Relaxed structures: Sn5Se5S

In Sn5Se5S, a fraction x of the Sn atoms was replaced by Pb. Every composition used one cell of 11 atoms with 5 of these sites, and the atoms and the lattice relaxed.

Sn5Se5S (C2/m), relaxed in PBEsol (GPAW):
{"group": "C2/m", "cell": {"a": 12.883, "b": 5.758, "c": 8.162, "beta": 108.6}, "sites": [["S", "2b", 0, 0.5, 0], ["Se", "2d", 0, 0.5, 0.5], ["Se", "4i", 0.1697, 0, 0.8363], ["Se", "4i", 0.1713, 0, 0.3328], ["Sn", "2a", 0, 0, 0], ["Sn", "4i", 0.1586, 0.5, 0.3329], ["Sn", "4i", 0.1658, 0.5, 0.8288]]}

Sn4PbSe5S (C2/m), relaxed in PBEsol (GPAW):
{"group": "C2/m", "cell": {"a": 13.07, "b": 5.79, "c": 8.14, "beta": 108.3}, "sites": [["Pb", "2a", 0, 0, 0], ["S", "2b", 0, 0.5, 0], ["Se", "2d", 0, 0.5, 0.5], ["Se", "4i", 0.1759, 0, 0.837], ["Se", "4i", 0.1764, 0, 0.3393], ["Sn", "4i", 0.1568, 0.5, 0.3317], ["Sn", "4i", 0.1651, 0.5, 0.8274]]}

Sn2Pb3Se5S (C2/m), unstable to distortion according to a learned potential, relaxed in PBEsol (GPAW):
{"group": "C2/m", "cell": {"a": 13.247, "b": 5.886, "c": 8.468, "beta": 109.57}, "sites": [["Pb", "2a", 0, 0, 0], ["Pb", "4i", 0.16, 0.5, 0.3303], ["S", "2b", 0, 0.5, 0], ["Se", "2d", 0, 0.5, 0.5], ["Se", "4i", 0.1834, 0, 0.3229], ["Se", "4i", 0.1838, 0, 0.8653], ["Sn", "4i", 0.1597, 0.5, 0.8209]]}

SnPb4Se5S (C2/m), unstable to distortion according to a learned potential, relaxed in PBEsol (GPAW):
{"group": "C2/m", "cell": {"a": 12.857, "b": 5.955, "c": 8.414, "beta": 109.16}, "sites": [["Pb", "4i", 0.1617, 0.5, 0.3355], ["Pb", "4i", 0.1686, 0.5, 0.8316], ["S", "2b", 0, 0.5, 0], ["Se", "2d", 0, 0.5, 0.5], ["Se", "4i", 0.1527, 0, 0.8344], ["Se", "4i", 0.154, 0, 0.3176], ["Sn", "2a", 0, 0, 0]]}

Pb5Se5S (C2/m), relaxed in PBEsol (GPAW):
{"group": "C2/m", "cell": {"a": 13.261, "b": 5.928, "c": 8.371, "beta": 108.75}, "sites": [["Pb", "2a", 0, 0, 0], ["Pb", "4i", 0.1593, 0.5, 0.3328], ["Pb", "4i", 0.1662, 0.5, 0.8289], ["S", "2b", 0, 0.5, 0], ["Se", "2d", 0, 0.5, 0.5], ["Se", "4i", 0.1694, 0, 0.8353], ["Se", "4i", 0.1703, 0, 0.3334]]}
